Tetragonal Cs2Na2Mg4As3P from first principles

This crystal was derived from CsNaMg2P2 (P4mm) by replacing 75% of the P by As in an ordered pattern.

r2SCAN: meta-GGA DFT (our DFT code), gave the structure
HSE06: hybrid DFT (VASP), at the r2SCAN geometry
PBEsol: plane-wave DFT (our DFT code), relaxed for itself

Computing times, on virtual CPUs of a shared AMD EPYC server
Method | k-points | One run
r2SCAN (our DFT code) | 4×4×4 | 65 s on 1 CPU
PBEsol (our DFT code) | 4×4×4 | 30 s on 1 CPU
SCAN+rVV10 (VASP) | 4×4×4 | not given
MS2 (GPAW) | 4×4×4 | not given
HSE06 (VASP) | 2×2×2 | not given
One run is the wall time to compute the 12-atom cell from scratch, at fixed geometry with those k-points, plus any analysis of its bands, orbitals and charges, which differs between methods.

The formation energy's elemental references include orthorhombic P.

Property | Method and value
Band gap (eV) | r2SCAN gives 1.28, HSE06 gives 1.47, PBEsol gives 0.83
Formation energy (eV/atom) | r2SCAN gives −0.768, PBEsol gives −0.615
Volume per atom (Å³) | r2SCAN gives 28.69, PBEsol gives 27.79
Mean static permittivity | r2SCAN gives 12.3
Bulk modulus (GPa) | PBEsol gives 22

In r2SCAN the gap is indirect; the valence edge is mainly As p and P p; the conduction edge is mainly Cs s and Na s.

At 0 K, r2SCAN finds no imaginary vibration at the zone centre. Its r2SCAN energy of mixing from CsNaMg2P2 and CsNaMg2As2 in the P4mm structure is +6 meV/atom.

The crystal is tetragonal (I4mm). Its primitive cell in POSCAR format:
Cs2Na2Mg4As3P
1.0
-4.4555 4.4555 0
-4.4555 -4.4555 0
4.4555 0 8.67
Na Mg P As Cs
2 4 1 3 2
Direct
0.1743 0.6743 0.3486
0.6743 0.1743 0.3486
0.06 0.06 0.6156
0.5556 0.5556 0.6156
0.5556 0.06 0.6156
0.06 0.5556 0.6156
0.2222 0.2222 0.4444
0.7151 0.7151 0.4302
0.3905 0.8905 0.7809
0.8905 0.3905 0.7809
0.0006 0.0006 0.0013
0.4977 0.4977 0.9954